Computed properties of Ba2AlSi (Amm2)

The starting structure is a calculated one from the Alexandria database (agm003168368).

Method
Our DFT code relaxed the cell in r2SCAN, with our DFT code's soft PAW datasets, plane waves to 500 eV, Gaussian smearing of 0.1 eV. A copy was also relaxed with PBEsol (our DFT code).

Computing times, on virtual CPUs of a shared AMD EPYC server
Method | k-points | One run
r2SCAN (our DFT code) | 8×8×8 | 63 s on 1 CPU
PBEsol (our DFT code) | 8×8×8 | 32 s on 1 CPU
LAK (VASP) | 8×8×8 | not given
HSE06 (VASP) | 8×8×8 | not given
One run is the wall time to compute the 4-atom cell from scratch, at fixed geometry with those k-points, plus any analysis of its bands, orbitals and charges, which differs between methods. HSE06 (VASP) takes its exact exchange from every second k-point along each axis.

The plasma energy is the unscreened one, from the bands' slopes on the Fermi surface, which was sampled on a fine grid of its own, and not on the k-mesh. It is not the plasmon's energy, which is shifted by transitions between bands. Among metals that have been measured, Drude fits to optical data mostly come within 10% of such values for simple and noble metals. They are up to about 40% lower for transition metals and their compounds, and lower still for strongly correlated ones. The mean over directions is a root mean square. The resistivity is only the part that phonons cause in a perfect, ordered crystal, by the Boltzmann equation with harmonic phonons and no thermal expansion. In tests, half of 74 compounds measured 1.1 to 2 times r2SCAN's value, or 1.2 to 2.1 times PBEsol's, in part from their defects. A quarter measured more, carbides often several times as much, and a few about a third less than was computed. With a mean free path under about 3 nm a real metal's resistivity begins to saturate. That is left out, and may be why PBEsol puts titanium's and vanadium's about 25% high. Vanadium's is 60% high in r2SCAN, which makes its coupling too strong. The mean over directions is the inverse of the mean conductivity, and is near a polycrystal's value.

Structure
The crystal is orthorhombic (Amm2). Its primitive cell in POSCAR format:
Ba2AlSi
1.0
4.3247 0 0
0 2.5276 6.3862
0 -2.5276 6.3862
Al Si Ba
1 1 2
Direct
0 0.3091 0.3091
0.5 0.4186 0.4186
0 0.9994 0.9994
0.5 0.7168 0.7168

Stability
At 0 K, r2SCAN finds no imaginary vibration in a supercell of 48 atoms.

Properties
Property | Method and value
Formation energy (eV/atom) | r2SCAN gives −0.389, PBEsol gives −0.329
Volume per atom (Å³) | r2SCAN gives 34.90, PBEsol gives 32.86
Resistivity from phonons at 300 K (mean over directions), in μΩ cm | PBEsol gives 159
Drude plasma energy (mean over directions), in eV | r2SCAN gives 1.99, PBEsol gives 2.39

It has no band gap in r2SCAN, and the states at the Fermi level are mainly Al p and Ba d. It has none in HSE06 either.